Relaxed structures: ScAu2

Films of ScAu2 with (001) faces were cut to different thicknesses. Each has the bulk's composition, and bare surfaces. The in-plane lattice was held at the bulk's, and all atoms relaxed.

ScAu2 (I4/mmm), relaxed in PBE (GPAW):
{"group": "I4/mmm", "cell": {"a": 3.572, "c": 8.836}, "sites": [["Au", "4e", 0, 0, 0.3372], ["Sc", "2a", 0, 0, 0]]}

The (001) surface of ScAu2 (I4/mmm), 4.4 Å film, relaxed in PBE (GPAW):
3
Lattice="3.5717 0 0 0 3.5717 0 0 0 15.8738" pbc="T T F"
Au 0 0 6.443
Sc 1.786 1.786 7.937
Au 0 0 9.43

The (001) surface of ScAu2 (I4/mmm), 8.8 Å film, relaxed in PBE (GPAW):
6
Lattice="3.5717 0 0 0 3.5717 0 0 0 20.2799" pbc="T T F"
Au 0 0 6.462
Sc 1.786 1.786 7.873
Au 0 0 9.394
Au 1.786 1.786 10.886
Sc 0 0 12.407
Au 1.786 1.786 13.818

The (001) surface of ScAu2 (I4/mmm), 13.2 Å film, relaxed in PBE (GPAW):
9
Lattice="3.5717 0 0 0 3.5717 0 0 0 24.686" pbc="T T F"
Au 0 0 6.469
Sc 1.786 1.786 7.918
Au 0 0 9.379
Au 1.786 1.786 10.887
Sc 0 0 12.343
Au 1.786 1.786 13.799
Au 0 0 15.307
Sc 1.786 1.786 16.768
Au 0 0 18.217

The (001) surface of ScAu2 (I4/mmm), 17.6 Å film, relaxed in PBE (GPAW):
12
Lattice="3.5717 0 0 0 3.5717 0 0 0 29.0921" pbc="T T F"
Au 0 0 6.452
Sc 1.786 1.786 7.908
Au 0 0 9.368
Au 1.786 1.786 10.88
Sc 0 0 12.356
Au 1.786 1.786 13.775
Au 0 0 15.317
Sc 1.786 1.786 16.736
Au 0 0 18.212
Au 1.786 1.786 19.725
Sc 0 0 21.184
Au 1.786 1.786 22.64
